Computed properties of CaAgPO4 (Cmcm)

The starting structure is that of CaAgAsO4 (Cmcm), with As replaced by P.

The geometry is from PBEsol (VASP, 520 eV cutoff) under symmetry constraints. Single-point runs followed with the hybrid HSE06@PBE (GPAW) and LAK (VASP). Values from the machine-learned potential MACE-MPA-0+D3(BJ) follow a separate relaxation.

Computing times, on virtual CPUs of a shared server
Method | k-points | One run
PBEsol (VASP) | 5×5×4 | not given
LAK (VASP) | 5×5×4 | not given
HSE06@PBE (GPAW) | 3×3×2 | 3.2 min on 4 CPUs
MACE-MPA-0+D3(BJ) | n/a | under 1 s on 1 CPU
One run is the wall time to compute the 14-atom cell from scratch, at fixed geometry with those k-points, plus any analysis of its bands, orbitals and charges, which differs between methods.

The formation energy's elemental references include orthorhombic P. In PBEsol, the valence edge lies off the points of symmetry and was only roughly located, which at times puts the hole mass 10% or more off.

{"space_group": "Cmcm (No. 63)", "abc_angstrom": [5.639, 9.132, 6.899], "angles": [90, 90, 90], "sites": [["O", "8f", 0, 0.2473, 0.5687], ["O", "8g", 0.2763, 0.0514, 0.25], ["P", "4c", 0, 0.6537, 0.25], ["Ca", "4a", 0, 0, 0], ["Ag", "4c", 0, 0.3135, 0.25]]}

Ca has 6 O at 2.31 to 2.37 Å; Ag has 4 O at 2.28 to 2.51 Å; P has 4 O at 1.54 to 1.57 Å.

Property | Method and value
Band gap (eV) | PBEsol gives 1.89, HSE06@PBE gives 3.74, LAK gives 2.68
Formation energy (eV/atom) | PBEsol gives −2.261, MACE-MPA-0+D3(BJ) gives −2.400
Volume per atom (Å³) | PBEsol gives 12.69, MACE-MPA-0+D3(BJ) gives 13.00
Bulk modulus (GPa) | MACE-MPA-0+D3(BJ) gives 97
Harmonic-mean electron mass (m_e) | PBEsol gives 0.418
Harmonic-mean hole mass (m_e) | PBEsol gives 1.48

In PBEsol the gap is indirect; the valence edge is mainly Ag d and O p; the conduction edge is mainly Ag s and O s.

At 0 K, MACE-MPA-0+D3(BJ) finds no imaginary vibration in a supercell of 56 atoms.